Sc2Ti2CBi2 (I4/mmm)

The starting structure is a calculated one from the Alexandria database (agm004539999).

The geometry is from r2SCAN (VASP, 520 eV cutoff) under symmetry constraints. Values from PBEsol (VASP) and the machine-learned potential PET-MAD-S 1.6 follow a separate relaxation.

Computing times, on virtual CPUs of a shared Intel Xeon server
Method | k-points | One run
r2SCAN (VASP) | 9×9×9 | not given
r2SCAN (GPAW) | 9×9×9 | 12 min on 8 CPUs
PBEsol (VASP) | 9×9×9 | not given
mBEEF (VASP) | 9×9×9 | not given
PET-MAD-S 1.6 | n/a | under 1 s on 1 CPU
PBEsol+DMFT (w2dynamics) | 8×8×8 | not given
One run is the wall time to compute the 7-atom cell from scratch, at fixed geometry with those k-points, plus any analysis of its bands, orbitals and charges, which differs between methods. DMFT's k-points and times are for primitive cells, which can have fewer atoms, and one run covers its bands and all the iterations of its loop.

The formation energy's elemental references include diamond-cubic C. The density of states is a broadened average over interpolated bands, and can be 20% or more from the value at the Fermi level itself.

Formation energy (eV/atom): r2SCAN gives −0.734, PBEsol gives −0.692, PET-MAD-S 1.6 gives −0.758
Volume per atom (Å³): r2SCAN gives 19.62, PBEsol gives 19.00, PET-MAD-S 1.6 gives 19.67
Bulk modulus (GPa): PET-MAD-S 1.6 gives 77
Density of states at E_F (states/eV per atom): r2SCAN gives 0.73, PBEsol gives 0.69

It has no band gap in r2SCAN, and the states at the Fermi level are mainly Ti d and Sc d. Dynamical mean-field theory (PBEsol+DMFT in w2dynamics; U = 3.7 eV and J = 0.57 eV on Ti d) describes the paramagnet at 600 K. Such results depend on U and J. The paramagnet is a Fermi liquid. It has a mass enhancement of 1.1 and no large unscreened d moment.

At 0 K, PET-MAD-S 1.6 finds no imaginary vibration in a supercell of 28 atoms.

{"space_group": "I4/mmm (No. 139)", "abc_angstrom": [4.271, 4.271, 15.052], "angles": [90, 90, 90], "sites": [["C", "2a", 0, 0, 0], ["Sc", "4e", 0, 0, 0.1524], ["Ti", "4c", 0, 0.5, 0], ["Bi", "4e", 0, 0, 0.3556]]}